Relaxed structures: InSe

In a sheet of InSe, every Se atom was replaced by S or Te. Each began in the structure of InSe, and the atoms and the in-plane lattice relaxed within its symmetry.

A sheet of InSe, relaxed in PBE (VASP):
4
Lattice="4.1091 0 0 -2.0545 5.6273 0 0 0 16.0865" pbc="T T F"
Se 2.055 2.426 6.348
In 0 1.369 7.719
In 2.055 4.258 8.368
Se 0 3.201 9.739

A sheet of InSe, relaxed in PBEsol (CP2K):
4
Lattice="4.0358 0 0 -2.0179 5.5653 0 0 0 16.0865" pbc="T T F"
Se 2.018 2.414 6.344
In 0 1.35 7.723
In 2.018 4.215 8.364
Se 0 3.151 9.743

A sheet of InS, relaxed in PBE (VASP):
4
Lattice="3.963 0 0 -1.9815 5.5495 0 0 0 16.2707" pbc="T T F"
S 1.982 2.396 6.575
In 0 1.363 7.808
In 1.982 4.187 8.463
S 0 3.154 9.696

A sheet of InS, relaxed in PBEsol (CP2K):
4
Lattice="3.8896 0 0 -1.9448 5.4948 0 0 0 16.2707" pbc="T T F"
S 1.945 2.386 6.573
In 0 1.346 7.813
In 1.945 4.149 8.457
S 0 3.109 9.698

A sheet of InTe, relaxed in PBE (VASP):
4
Lattice="4.3882 0 0 -2.1941 5.7457 0 0 0 16.6117" pbc="T T F"
Te 2.194 2.452 6.429
In 0 1.373 7.975
In 2.194 4.373 8.636
Te 0 3.294 10.183

A sheet of InTe, relaxed in PBEsol (CP2K):
4
Lattice="4.3124 0 0 -2.1562 5.6803 0 0 0 16.6117" pbc="T T F"
Te 2.156 2.436 6.428
In 0 1.353 7.982
In 2.156 4.327 8.63
Te 0 3.244 10.184

A sheet of InS, held on the lattice of InSe, relaxed in PBE (VASP):
4
Lattice="4.1091 0 0 -2.0546 5.6272 0 0 0 16.0865" pbc="T T F"
S 2.055 2.374 6.542
In 0 1.385 7.746
In 2.055 4.242 8.341
S 0 3.253 9.545

A sheet of InS, held on the lattice of InSe, relaxed in PBEsol (CP2K):
4
Lattice="4.0358 0 0 -2.0179 5.5669 0 0 0 16.0865" pbc="T T F"
S 2.018 2.363 6.539
In 0 1.366 7.745
In 2.018 4.201 8.341
S 0 3.204 9.548
